Crystal record: MnPtCo5Ni (Immm)

This crystal was built from MnPtNi6 (Fm-3m; itself made from MnNi3 by substitution) by replacing 83.3% of the Ni by Co in an ordered pattern.

Method
Structure relaxed by PBEsol in the program GPAW. Relaxed separately: the machine-learned potential MACE-MPA-0.

Computing times, on virtual CPUs of a shared server
Method | k-points | One run
PBEsol (GPAW) | 8×8×8 | 6.4 min on 8 CPUs
MACE-MPA-0 | n/a | under 1 s on 1 CPU
One run is the wall time to compute the 8-atom cell from scratch, at fixed geometry with those k-points, plus any analysis of its bands, orbitals and charges, which differs between methods.

The density of states is a broadened average over interpolated bands, and can be 20% or more from the value at the Fermi level itself. The formation energy's elemental references include antiferromagnetic fcc Mn. The spins were started parallel, and another order may lie lower.

Structure
The crystal is orthorhombic (Immm). Its primitive cell in JSON:
{"lattice_angstrom": [[3.5881, -2.5181, -2.5072], [0.0, 0.0, -5.0144], [3.5881, 2.5181, -2.5072]], "species": ["Mn", "Co", "Co", "Co", "Co", "Co", "Ni", "Pt"], "fractional": [[0.0, 0.0, 0.0], [0.0, 0.0, 0.5], [0.0, 0.5, 0.5], [0.5, 0.5, 0.0], [0.5, 0.0, 0.0], [0.0, 0.5, 0.0], [0.5, 0.0, 0.5], [0.5, 0.5, 0.5]]}

Properties
Formation energy (eV/atom): PBEsol gives 0.034, MACE-MPA-0 gives −0.016
Spin moment per atom (μB): PBEsol gives 1.45
Volume per atom (Å³): PBEsol gives 11.33, MACE-MPA-0 gives 11.87
Bulk modulus (GPa): MACE-MPA-0 gives 180
Density of states within 0.4 eV of E_F (states/eV per atom): PBEsol gives 1.33

It has no band gap in PBEsol, and the states at the Fermi level are mainly Co d.

Stability
At 0 K, MACE-MPA-0 finds no imaginary vibration in a supercell of 64 atoms. In PBEsol it is unstable against its elements.